Relaxed structures: La4Sb3

One point defect at a time was put into La4Sb3: Sb vacancy; B interstitial. The perfect cell has 28 atoms. Its lattice was held, and the atoms relaxed.

A neutral Sb vacancy in La4Sb3 (I-43d), 28-atom cell, relaxed in PBEsol (VASP):
{"group": "P-4", "cell": {"a": 9.568, "c": 9.568}, "sites": [["La", "4h", 0.0694, 0.6784, 0.055], ["La", "4h", 0.0721, 0.8192, 0.697], ["La", "4h", 0.1787, 0.4292, 0.452], ["La", "4h", 0.318, 0.4222, 0.8097], ["Sb", "1a", 0, 0, 0], ["Sb", "2g", 0, 0.5, 0.7514], ["Sb", "4h", 0.1235, 0.749, 0.3756], ["Sb", "4h", 0.2531, 0.3769, 0.13]]}

A neutral B interstitial in La4Sb3 (I-43d), 28-atom cell, relaxed in PBEsol (VASP):
29
Lattice="9.5682 0 0 0 0 -9.5682 0 9.5682 0" pbc="T T T"
Sb 7.165 1.189 -9.565
La 8.847 4.126 -8.889
La 0.659 0.671 -8.84
Sb 9.555 7.179 -8.327
La 3.05 6.513 -7.808
La 6.49 7.864 -7.811
Sb 5.962 4.796 -7.169
Sb 3.562 0.061 -7.128
La 2.963 3.286 -6.598
La 6.361 1.712 -6.502
Sb 9.441 2.443 -6.043
La 8.89 5.496 -5.468
La 0.847 9.055 -5.374
B 3.169 1.218 -5.078
Sb 7.275 8.394 -4.765
Sb 2.364 5.962 -4.737
La 5.454 5.431 -4.068
La 4.179 8.645 -4.057
Sb 4.811 2.269 -3.627
La 1.743 2.881 -3.265
La 7.883 1.674 -3.075
Sb 8.358 4.755 -2.41
Sb 1.16 9.464 -2.281
La 1.726 6.402 -1.674
La 7.847 7.813 -1.663
Sb 4.781 7.139 -1.096
La 4.099 0.654 -0.652
La 5.444 4.065 -0.666
Sb 2.332 3.509 -0.141
